Relaxed structures: TaAl3

The amount of Zn in TaAl3 was varied, by putting it in place of one Al atom (site 1 of 2) in cells of 64, 36 and 20 atoms. In each cell the atoms and the lattice relaxed.

Zn substituting for Al (site 1 of 2) in TaAl3 (I4/mmm), 2.08% Zn, relaxed in PBEsol (VASP):
{"group": "I4/mmm", "cell": {"a": 10.831, "c": 17.011}, "sites": [["Al", "2b", 0, 0, 0.5], ["Al", "4c", 0, 0.5, 0], ["Al", "8h", 0.2495, 0.2495, 0], ["Al", "16m", 0.1245, 0.1245, 0.1241], ["Al", "16m", 0.1251, 0.1251, 0.3749], ["Al", "16n", 0, 0.2499, 0.2495], ["Al", "32o", 0.125, 0.3749, 0.125], ["Ta", "4d", 0, 0.5, 0.25], ["Ta", "4e", 0, 0, 0.2499], ["Ta", "8f", 0.25, 0.25, 0.25], ["Ta", "8i", 0, 0.251, 0], ["Ta", "8j", 0, 0.2499, 0.5], ["Zn", "2a", 0, 0, 0]]}

Zn substituting for Al (site 1 of 2) in TaAl3 (I4/mmm), 3.7% Zn, relaxed in PBEsol (VASP):
{"group": "I4/mmm", "cell": {"a": 11.482, "c": 8.51}, "sites": [["Al", "4d", 0, 0.5, 0.25], ["Al", "8h", 0.1663, 0.1663, 0], ["Al", "8j", 0, 0.3326, 0.5], ["Al", "16k", 0.1668, 0.3332, 0.25], ["Al", "16n", 0, 0.166, 0.2517], ["Ta", "2a", 0, 0, 0], ["Ta", "8h", 0.1673, 0.1673, 0.5], ["Ta", "8i", 0, 0.3336, 0], ["Zn", "2b", 0, 0, 0.5]]}

Zn substituting for Al (site 1 of 2) in TaAl3 (I4/mmm), 6.67% Zn, relaxed in PBEsol (VASP):
{"group": "I4/m", "cell": {"a": 8.552, "c": 8.516}, "sites": [["Al", "4d", 0, 0.5, 0.25], ["Al", "8h", 0.1009, 0.7001, 0], ["Al", "16i", 0.0997, 0.1994, 0.2515], ["Ta", "2a", 0, 0, 0], ["Ta", "8h", 0.1002, 0.6989, 0.5], ["Zn", "2b", 0, 0, 0.5]]}

Zn substituting for Al (site 1 of 2) in TaAl3 (I4/mmm), 6.67% Zn, relaxed in PBE (Quantum ESPRESSO):
{"group": "I4/m", "cell": {"a": 8.612, "c": 8.579}, "sites": [["Al", "4d", 0, 0.5, 0.25], ["Al", "8h", 0.101, 0.7001, 0], ["Al", "16i", 0.0997, 0.1996, 0.2513], ["Ta", "2a", 0, 0, 0], ["Ta", "8h", 0.1004, 0.6985, 0.5], ["Zn", "2b", 0, 0, 0.5]]}

Zn substituting for Al (site 1 of 2) in TaAl3 (I4/mmm), 6.67% Zn, relaxed in LAK (VASP):
{"group": "I4/m", "cell": {"a": 8.617, "c": 8.568}, "sites": [["Al", "4d", 0, 0.5, 0.25], ["Al", "8h", 0.1011, 0.7, 0], ["Al", "16i", 0.0998, 0.1999, 0.251], ["Ta", "2a", 0, 0, 0], ["Ta", "8h", 0.1005, 0.6983, 0.5], ["Zn", "2b", 0, 0, 0.5]]}
